Relaxed structures: CuCr2S2Te2

Biaxial strain was applied to CuCr2S2Te2 in the (100) plane. Positive strain is tensile. Indices refer to the conventional cell of the ordered crystal (Cm). The atoms and the rest of the lattice relaxed, so that the only stress is the imposed one.

CuCr2S2Te2 (Cm), -0.75% biaxial strain in the (100) plane, spin-polarized, relaxed in PBEsol (VASP):
{"group": "Cm", "cell": {"a": 12.616, "b": 7.212, "c": 7.313, "beta": 124.71}, "sites": [["Cr", "2a", 0.1181, 0.5, 0.4084], ["Cr", "2a", 0.1267, 0.5, 0.8515], ["Cr", "4b", 0.3916, 0.2476, 0.3887], ["Cu", "2a", 0.2414, 0, 0.683], ["Cu", "2a", 0.4849, 0.5, 0.036], ["S", "2a", 0.3582, 0.5, 0.1476], ["S", "2a", 0.3936, 0, 0.6053], ["S", "4b", 0.118, 0.2594, 0.615], ["Te", "2a", 0.3694, 0, 0.1046], ["Te", "2a", 0.371, 0.5, 0.6264], ["Te", "4b", 0.1338, 0.264, 0.1399]]}

CuCr2S2Te2 (Cm), -1.5% biaxial strain in the (100) plane, spin-polarized, relaxed in PBEsol (VASP):
{"group": "Cm", "cell": {"a": 12.659, "b": 7.157, "c": 7.258, "beta": 124.33}, "sites": [["Cr", "2a", 0.3738, 0, 0.15], ["Cr", "2a", 0.3816, 0, 0.591], ["Cr", "4b", 0.1085, 0.2518, 0.6115], ["Cu", "2a", 0.0144, 0, 0.9622], ["Cu", "2a", 0.2587, 0.5, 0.3175], ["S", "2a", 0.1054, 0.5, 0.3922], ["S", "2a", 0.1434, 0, 0.8556], ["S", "4b", 0.3837, 0.2428, 0.3865], ["Te", "2a", 0.1284, 0.5, 0.8955], ["Te", "2a", 0.1308, 0, 0.3726], ["Te", "4b", 0.3645, 0.2377, 0.8588]]}

CuCr2S2Te2 (Cm), -2.25% biaxial strain in the (100) plane, spin-polarized, relaxed in PBEsol (VASP):
{"group": "Cm", "cell": {"a": 12.701, "b": 7.103, "c": 7.202, "beta": 123.96}, "sites": [["Cr", "2a", 0.3743, 0, 0.1516], ["Cr", "2a", 0.3816, 0, 0.5903], ["Cr", "4b", 0.1087, 0.2512, 0.6116], ["Cu", "2a", 0.0135, 0, 0.9602], ["Cu", "2a", 0.2587, 0.5, 0.3178], ["S", "2a", 0.1044, 0.5, 0.3898], ["S", "2a", 0.1449, 0, 0.859], ["S", "4b", 0.3854, 0.2452, 0.388], ["Te", "2a", 0.1263, 0.5, 0.8957], ["Te", "2a", 0.1326, 0, 0.3714], ["Te", "4b", 0.3628, 0.239, 0.8574]]}

CuCr2S2Te2 (Cm), -2.25% biaxial strain in the (100) plane, other dimensions held, spin-polarized, relaxed in PBEsol (VASP) (doubtful):
{"group": "Cm", "cell": {"a": 12.486, "b": 7.103, "c": 7.202, "beta": 124.5}, "sites": [["Cr", "2a", 0.1021, 0.5, 0.4206], ["Cr", "2a", 0.1283, 0.5, 0.8404], ["Cr", "4b", 0.3972, 0.2473, 0.3859], ["Cu", "2a", 0.2456, 0, 0.6781], ["Cu", "2a", 0.4903, 0.5, 0.0317], ["S", "2a", 0.3596, 0.5, 0.1392], ["S", "2a", 0.3955, 0, 0.6022], ["S", "4b", 0.1193, 0.2502, 0.6263], ["Te", "2a", 0.361, 0.5, 0.6164], ["Te", "2a", 0.3622, 0, 0.0976], ["Te", "4b", 0.1362, 0.2735, 0.1497]]}
